Relaxed structures: ZrPt3

In ZrPt3, every Pt atom was replaced by Al or Pd. Each began in the structure of ZrPt3, and the atoms and the lattice relaxed within its symmetry.

ZrPt3 (Pm-3m), relaxed in WC (GPAW):
{"group": "Pm-3m", "cell": {"a": 4.006}, "sites": [["Pt", "3c", 0, 0.5, 0.5], ["Zr", "1a", 0, 0, 0]]}

ZrPt3 (Pm-3m), relaxed in r2SCAN-L (VASP):
{"group": "Pm-3m", "cell": {"a": 4.048}, "sites": [["Pt", "3c", 0, 0.5, 0.5], ["Zr", "1a", 0, 0, 0]]}

ZrPt3 (Pm-3m), relaxed in revTPSS (VASP):
{"group": "Pm-3m", "cell": {"a": 4.001}, "sites": [["Pt", "3c", 0, 0.5, 0.5], ["Zr", "1a", 0, 0, 0]]}

ZrAl3 (Pm-3m), relaxed in r2SCAN-L (VASP):
{"group": "Pm-3m", "cell": {"a": 4.074}, "sites": [["Al", "3c", 0, 0.5, 0.5], ["Zr", "1a", 0, 0, 0]]}

ZrAl3 (Pm-3m), relaxed in HSE06 (our DFT code):
{"group": "Pm-3m", "cell": {"a": 4.085}, "sites": [["Al", "3c", 0, 0.5, 0.5], ["Zr", "1a", 0, 0, 0]]}

ZrPd3 (Pm-3m), relaxed in WC (GPAW):
{"group": "Pm-3m", "cell": {"a": 3.978}, "sites": [["Pd", "3c", 0, 0.5, 0.5], ["Zr", "1a", 0, 0, 0]]}

ZrPd3 (Pm-3m), relaxed in r2SCAN-L (VASP):
{"group": "Pm-3m", "cell": {"a": 4.023}, "sites": [["Pd", "3c", 0, 0.5, 0.5], ["Zr", "1a", 0, 0, 0]]}

ZrPd3 (Pm-3m), relaxed in revTPSS (VASP):
{"group": "Pm-3m", "cell": {"a": 3.977}, "sites": [["Pd", "3c", 0, 0.5, 0.5], ["Zr", "1a", 0, 0, 0]]}

ZrPd3 (Pm-3m), relaxed in optB88-vdW (CP2K):
{"group": "Pm-3m", "cell": {"a": 4.026}, "sites": [["Pd", "3c", 0, 0.5, 0.5], ["Zr", "1a", 0, 0, 0]]}

ZrAl3 (Pm-3m), held on the lattice of ZrPt3, relaxed in r2SCAN (our DFT code):
{"group": "Pm-3m", "cell": {"a": 4.022}, "sites": [["Al", "3c", 0, 0.5, 0.5], ["Zr", "1a", 0, 0, 0]]}

ZrAl3 (Pm-3m), held on the lattice of ZrPt3, relaxed in PBEsol (Quantum ESPRESSO):
{"group": "Pm-3m", "cell": {"a": 3.992}, "sites": [["Al", "3c", 0, 0.5, 0.5], ["Zr", "1a", 0, 0, 0]]}

ZrAl3 (Pm-3m), held on the lattice of ZrPt3, relaxed in r2SCAN-L (VASP):
{"group": "Pm-3m", "cell": {"a": 4.048}, "sites": [["Al", "3c", 0, 0.5, 0.5], ["Zr", "1a", 0, 0, 0]]}

ZrAl3 (Pm-3m), held on the lattice of ZrPt3, relaxed in revTPSS (VASP):
{"group": "Pm-3m", "cell": {"a": 4.001}, "sites": [["Al", "3c", 0, 0.5, 0.5], ["Zr", "1a", 0, 0, 0]]}

ZrAl3 (Pm-3m), held on the lattice of ZrPt3, relaxed in HSE06 (our DFT code):
{"group": "Pm-3m", "cell": {"a": 4.01}, "sites": [["Al", "3c", 0, 0.5, 0.5], ["Zr", "1a", 0, 0, 0]]}

ZrAl3 (Pm-3m), held on the lattice of ZrPt3, relaxed in optB88-vdW (CP2K):
{"group": "Pm-3m", "cell": {"a": 4.049}, "sites": [["Al", "3c", 0, 0.5, 0.5], ["Zr", "1a", 0, 0, 0]]}
